Relaxed structures: CrFe2

The outermost plane of Fe on both faces of a (10-10) film of CrFe2 was replaced by Mn, Ni or Ru. The film has 9 atoms in its cell. They relaxed, at the in-plane lattice that an earlier step gave it.

A (10-10) film of CrFe2, about 10 Å thick ({211} on the underlying cubic axes), spin-polarized, relaxed in PBEsol:
9
Lattice="3.9577 0 0 0 2.4005 0 0 0 22.1477" pbc="T T F"
Fe 0 2.055 6.593
Cr 1.979 1.233 7.637
Fe 0 0.391 8.79
Fe 1.979 1.98 9.923
Cr 0 1.2 11.074
Fe 1.979 0.42 12.225
Fe 0 2.009 13.358
Cr 1.979 1.167 14.51
Fe 0 0.345 15.555

A (10-10) film of CrFe2, about 10 Å thick ({211} on the underlying cubic axes), with Mn for the outermost Fe, spin-polarized, relaxed in PBEsol (doubtful):
9
Lattice="3.9577 0 0 0 2.4005 0 0 0 21.9636" pbc="T T F"
Mn 0 2.016 6.448
Cr 1.979 1.214 7.551
Fe 0 0.403 8.708
Fe 1.979 1.979 9.84
Cr 0 1.2 10.982
Fe 1.979 0.421 12.124
Fe 0 1.997 13.256
Cr 1.979 1.187 14.413
Mn 0 0.385 15.516

A (10-10) film of CrFe2, about 10 Å thick ({211} on the underlying cubic axes), with Ni for the outermost Fe, spin-polarized, relaxed in PBEsol:
9
Lattice="3.9577 0 0 0 2.4005 0 0 0 21.9636" pbc="T T F"
Ni 0 2.048 6.537
Cr 1.979 1.099 7.556
Fe 0 0.443 8.711
Fe 1.979 1.971 9.828
Cr 0 1.2 10.982
Fe 1.979 0.429 12.136
Fe 0 1.958 13.253
Cr 1.979 1.302 14.407
Ni 0 0.353 15.427

A (10-10) film of CrFe2, about 10 Å thick ({211} on the underlying cubic axes), with Ru for the outermost Fe, spin-polarized, relaxed in PBEsol (doubtful):
9
Lattice="3.9577 0 0 0 2.4005 0 0 0 21.9636" pbc="T T F"
Ru 0 0.38 6.313
Cr 1.979 1.451 7.508
Fe 0 0.368 8.707
Fe 1.979 1.96 9.827
Cr 0 1.2 10.982
Fe 1.979 0.44 12.136
Fe 0 2.032 13.256
Cr 1.979 0.95 14.456
Ru 0 2.021 15.651
